Relaxed structures: WCrFe

In WCrFe, one W atom in 12 was replaced by Nb or Mo. All runs used one cell of 36 atoms, in which the atoms and the lattice relaxed.

WCrFe (started in Imma), relaxed in HSE06:
{"group": "C2/m", "cell": {"a": 7.974, "b": 4.876, "c": 4.574, "beta": 124.99}, "sites": [["Cr", "2b", 0, 0.5, 0], ["Cr", "2d", 0, 0.5, 0.5], ["Fe", "4e", 0.25, 0.25, 0], ["W", "4i", 0.13, 0, 0.3801]]}

WCrFe (started in Imma), relaxed in HISS (doubtful: the cells may differ in a second way, such as a distortion that only some of them made, so their differences needn't come from the stated change):
{"group": "C2/m", "cell": {"a": 7.935, "b": 4.893, "c": 4.556, "beta": 124.98}, "sites": [["Cr", "2b", 0, 0.5, 0], ["Cr", "2d", 0, 0.5, 0.5], ["Fe", "4e", 0.25, 0.25, 0], ["W", "4i", 0.1354, 0, 0.3844]]}

Nb substituting for W in WCrFe (Imma), 1 in 12, relaxed in r2SCAN:
36
Lattice="4.6302 0 6.5994 4.6298 0 -6.599 2.3151 7.2838 3.2997" pbc="T T T"
W 4.599 1.214 -4.078
Fe 6.944 2.441 -3.296
Fe 6.947 4.859 -3.295
W 4.629 3.65 -2.495
Cr 3.483 1.214 -1.658
Cr 5.795 1.214 -1.656
Cr 8.095 1.214 -1.655
Cr 5.786 6.073 -1.649
Cr 8.1 6.057 -1.646
W 6.944 3.642 -0.802
Fe 4.642 2.433 -0.013
Fe 9.248 2.433 -0.01
Fe 4.628 4.857 -0.003
Fe 9.262 4.853 0.005
Fe 4.631 7.277 0.002
Fe 9.259 7.271 0.003
Nb 2.316 1.214 0.813
W 6.943 1.214 0.805
W 6.944 6.062 0.805
Cr 5.787 3.638 1.65
Cr 8.101 3.639 1.65
Cr 3.477 3.654 1.653
Cr 10.415 3.655 1.654
W 4.661 1.214 2.521
W 4.631 6.056 2.484
W 9.259 6.07 2.498
Fe 6.946 2.435 3.301
Fe 6.943 4.855 3.297
Fe 6.957 7.279 3.287
Fe 11.563 7.279 3.29
W 4.63 3.643 4.105
Cr 5.777 1.214 4.941
Cr 5.792 6.058 4.953
Cr 8.103 6.074 4.95
W 6.946 3.656 5.784
W 6.945 6.069 7.405

Nb substituting for W in WCrFe (Imma), 1 in 12, relaxed in PBEsol:
36
Lattice="4.6165 0 6.5923 4.6161 0 -6.592 2.3082 7.2294 3.2961" pbc="T T T"
W 4.589 1.205 -4.083
Fe 6.924 2.421 -3.292
W 4.616 3.621 -2.485
Cr 3.473 1.205 -1.656
Cr 5.778 1.205 -1.653
Cr 8.072 1.205 -1.652
Cr 5.769 6.027 -1.648
Cr 8.076 6.013 -1.644
W 6.923 3.616 -0.807
Fe 4.629 2.415 -0.012
Fe 9.221 2.414 -0.009
Fe 4.614 4.82 -0.003
Fe 4.617 7.223 0.002
Fe 9.232 7.218 0.005
Nb 2.309 1.205 0.817
W 6.923 1.205 0.81
W 6.924 6.018 0.811
Cr 5.77 3.611 1.649
Cr 8.077 3.612 1.648
Cr 3.467 3.626 1.652
Cr 10.384 3.627 1.652
W 4.644 1.205 2.508
W 4.617 6.011 2.475
W 9.232 6.023 2.489
Fe 6.925 2.416 3.298
Fe 2.31 4.822 3.299
Fe 6.923 4.819 3.293
Fe 6.937 7.225 3.284
Fe 11.529 7.225 3.287
W 4.616 3.615 4.108
Cr 5.76 1.205 4.937
Cr 5.775 6.013 4.948
Cr 8.079 6.028 4.945
W 6.926 3.628 5.772
Fe 4.618 4.818 6.595
W 6.924 6.024 7.405

Nb substituting for W in WCrFe (Imma), 1 in 12, relaxed in HSE06:
36
Lattice="4.5829 0 6.5411 4.5796 0 -6.5388 2.2914 7.3346 3.2706" pbc="T T T"
W 4.547 1.222 -4.016
Fe 6.871 4.898 -3.259
W 4.581 3.68 -2.484
Cr 3.446 1.222 -1.648
Cr 5.735 1.222 -1.644
Cr 8.011 1.222 -1.637
Cr 5.724 6.114 -1.633
Cr 8.017 6.1 -1.629
W 6.871 3.661 -0.781
Fe 4.584 2.447 -0.013
Fe 4.581 4.889 0
Fe 9.162 4.882 0.011
Fe 4.585 7.325 0.002
Nb 2.296 1.222 0.794
W 6.868 1.222 0.789
W 6.872 6.099 0.786
Cr 3.441 3.676 1.638
Cr 5.725 3.662 1.637
Cr 8.016 3.665 1.638
Cr 10.309 3.679 1.642
W 4.613 1.222 2.528
W 4.58 6.092 2.471
W 9.162 6.119 2.49
Fe 2.288 2.464 3.266
Fe 6.876 2.454 3.273
Fe 6.872 4.89 3.271
Fe 6.876 7.332 3.257
W 4.583 3.671 4.053
Cr 5.717 1.222 4.896
Cr 5.733 6.103 4.908
Cr 8.016 6.117 4.907
W 6.871 3.687 5.742
Fe 4.58 2.449 6.534
Fe 4.579 7.315 6.536
W 6.874 6.108 7.324
Fe 6.872 7.33 9.805

Nb substituting for W in WCrFe (Imma), 1 in 12, relaxed in HISS (doubtful: the cells may differ in a second way, such as a distortion that only some of them made, so their differences needn't come from the stated change):
36
Lattice="4.6411 0 6.5344 4.523 0 -6.4515 2.3205 7.3815 3.2672" pbc="T T T"
W 4.453 1.23 -3.874
Fe 6.84 4.925 -3.178
W 4.618 3.703 -2.467
Cr 3.437 1.23 -1.605
Cr 5.711 1.23 -1.581
Cr 5.706 6.15 -1.568
Cr 7.993 1.23 -1.538
W 6.835 3.679 -0.653
Fe 4.588 2.464 0.036
Fe 4.584 4.92 0.036
Fe 4.584 7.37 0.041
Fe 9.16 4.917 0.089
Nb 2.316 1.23 0.751
W 6.921 1.23 0.812
W 6.939 6.139 0.8
Cr 3.464 3.703 1.654
Cr 5.739 3.688 1.672
Cr 8.026 3.692 1.699
W 4.553 6.134 2.532
W 4.565 1.23 2.592
W 9.156 6.163 2.614
Fe 2.319 2.478 3.261
Fe 6.905 2.472 3.308
Fe 6.905 4.922 3.303
Fe 2.323 7.372 3.265
Fe 6.908 7.378 3.303
W 4.668 3.694 3.995
Cr 5.766 1.23 4.893
Cr 3.483 6.138 4.902
Cr 5.785 6.139 4.922
Cr 8.06 6.154 4.939
W 6.873 3.708 5.799
Fe 4.644 2.47 6.532
Fe 4.639 7.364 6.529
W 6.988 6.148 7.262
Cr 5.803 3.704 8.169
